Relaxed structures: Ca2NiSi3

In Ca2NiSi3, a fraction x of the Ca atoms was replaced by Sr. Every composition used one cell of 18 atoms with 6 of these sites, and the atoms and the lattice relaxed.

SrCa5Ni3Si9 (Amm2), relaxed in PBEsol (VASP):
{"group": "Amm2", "cell": {"a": 3.754, "b": 17.93, "c": 10.384}, "sites": [["Ca", "2a", 0, 0, 0.6119], ["Ca", "4d", 0, 0.1408, 0.8584], ["Ca", "4d", 0, 0.1927, 0.196], ["Ni", "2a", 0, 0, 0.9888], ["Ni", "4d", 0, 0.1708, 0.5048], ["Si", "2b", 0.5, 0, 0.8529], ["Si", "4e", 0.5, 0.0695, 0.0593], ["Si", "4e", 0.5, 0.1083, 0.4219], ["Si", "4e", 0.5, 0.159, 0.6392], ["Si", "4e", 0.5, 0.2433, 0.4536], ["Sr", "2a", 0, 0, 0.2799]]}

SrCaNiSi3 (P-62m), relaxed in PBEsol (VASP):
{"group": "P-62m", "cell": {"a": 10.512, "c": 3.763}, "sites": [["Ca", "3f", 0, 0.7209, 0], ["Ni", "1a", 0, 0, 0], ["Ni", "2c", "1/3", "2/3", 0], ["Si", "3g", 0, 0.1354, 0.5], ["Si", "6k", 0.2108, 0.6881, 0.5], ["Sr", "3f", 0, 0.3862, 0]]}

Sr5CaNi3Si9 (Amm2), relaxed in PBEsol (VASP):
{"group": "Amm2", "cell": {"a": 3.788, "b": 18.553, "c": 10.676}, "sites": [["Ca", "2a", 0, 0, 0.717], ["Ni", "2a", 0, 0, 0.9892], ["Ni", "4d", 0, 0.1632, 0.5046], ["Si", "2b", 0.5, 0, 0.1244], ["Si", "4e", 0.5, 0.0663, 0.9245], ["Si", "4e", 0.5, 0.1034, 0.5856], ["Si", "4e", 0.5, 0.1539, 0.3738], ["Si", "4e", 0.5, 0.2337, 0.554], ["Sr", "2a", 0, 0, 0.3844], ["Sr", "4d", 0, 0.1407, 0.1403], ["Sr", "4d", 0, 0.1937, 0.8097]]}
